Magnetic moments of BaCaCr4O8 (Cmc21)

The starting structure is that of BaFe2O4 (Cmc21), with Fe replaced by Cr, and the Ba on one of its sites replaced by Ca.

VASP relaxed the atoms and the lattice in PBE+U, with PBE PAW potentials (O, Ca_pv, Cr_pv, Ba_sv_GW), a 520 eV cutoff, Gaussian smearing of 0.05 eV, U = 3.7 eV on Cr d and 3×3×4 k-points along the computed cell's own vectors. r2SCAN was run once at that geometry, with no U, from the same starting spins. Its potential for Cr has the 3p shell in the core. The spins are collinear and spin–orbit coupling is left out, so no moment has an orbital part. An atom's moment is the part within a sphere round it, so the atoms' moments needn't add up to the cell's. In a test, such moments on V to Ni lay typically 0.2 to 0.4 μB from measured ordered moments. In a test, a search of spin orders like the one below ended with antiparallel spins for three in four known antiferromagnets, and with parallel ones for seven in eight ferromagnets.

Computing times, on virtual CPUs of a shared server
Method | k-points | Work | Runs | Total CPU time
PBE+U (VASP) | 3×3×4 | 1 cell of 28 atoms, relaxed | 9 | 8.2 h
r2SCAN (VASP) | 3×3×4 | 1 cell of 28 atoms, fixed geometry | 1 | 96 min
A total includes any relaxation, mostly from another method's geometry, and further runs for band edges, spin states, other properties or references, whose cells and meshes can differ.

The atoms moved far, or the cell changed much in shape, as it relaxed. So its bonds may not be those of the starting structure. The PBE+U formation energy is against the pure elements, each relaxed by the same method but with no U on Cr. It includes the fitted corrections of Wang et al. (2021) that the Materials Project uses: −0.687 eV for each O and −1.999 eV for each Cr. In a test on known compounds, such values lay typically 0.05 eV per atom from measured enthalpies, and over 0.18 in one case of ten. It doesn't show whether the crystal is stable against other compounds.

Net spin moment of the 28-atom cell: PBE+U gives 0.00 μB, r2SCAN gives 0.00 μB
Formation energy: PBE+U gives −2.453 eV/atom
Volume: PBE+U gives 13.70 Å³ per atom

In PBE+U the state given has antiparallel spins that cancel, and a gap at the computed k-points. Its spins started with sizes of 4 μB on Cr. The crystal was first relaxed from a start with parallel spins, and two other patterns of signs were then tried at that geometry. The lower lay 5 meV per atom of Cr below the first state, so it was relaxed in its turn and is the one given. The first had parallel spins, with a net moment of 24.00 μB for this cell. So small a difference leaves the true order open. The relaxation kept the symmetry of the atoms and their starting spins. Any distortions of under 0.02 Å were then averaged out.

The crystal is orthorhombic (Cmc21). Its 28-atom cell in extended XYZ format, in Å:
28
Lattice="4.1691 -8.2457 0 4.1691 8.2457 0 0 0 5.5802" pbc="T T T"
O 4.169 4.863 4.554
O 4.169 -4.863 1.764
O 4.169 0.93 3.97
O 4.169 -0.93 1.18
O 2.527 -2.861 5.459
O 5.811 2.861 2.669
O 5.811 -2.861 5.459
O 2.527 2.861 2.669
O 2.014 -2.707 2.498
O 6.324 2.707 5.288
O 6.324 -2.707 2.498
O 2.014 2.707 5.288
O 1.583 0.126 2.36
O 6.755 -0.126 5.15
O 6.755 0.126 2.36
O 1.583 -0.126 5.15
Ca 4.169 7.021 3.703
Ca 4.169 -7.021 0.913
Cr 2.463 -4.219 1.263
Cr 5.876 4.219 4.053
Cr 5.876 -4.219 1.263
Cr 2.463 4.219 4.053
Cr 2.254 -1.265 1.066
Cr 6.084 1.265 3.856
Cr 6.084 -1.265 1.066
Cr 2.254 1.265 3.856
Ba 4.169 -1.618 3.858
Ba 4.169 1.618 1.068

Spin moments in μB, in the same order of atoms:
PBE+U: 0.00 0.00 0.00 0.00 −0.01 0.01 0.01 −0.01 −0.01 0.01 0.01 −0.01 0.02 −0.02 −0.02 0.02 0.00 0.00 2.85 −2.85 −2.85 2.85 −2.91 2.91 2.91 −2.91 0.00 0.00
r2SCAN: 0.00 0.00 0.00 0.00 −0.01 0.01 0.01 −0.01 −0.02 0.02 0.02 −0.02 0.00 0.00 0.00 0.00 0.00 0.00 2.74 −2.74 −2.74 2.74 −2.82 2.82 2.82 −2.82 0.00 0.00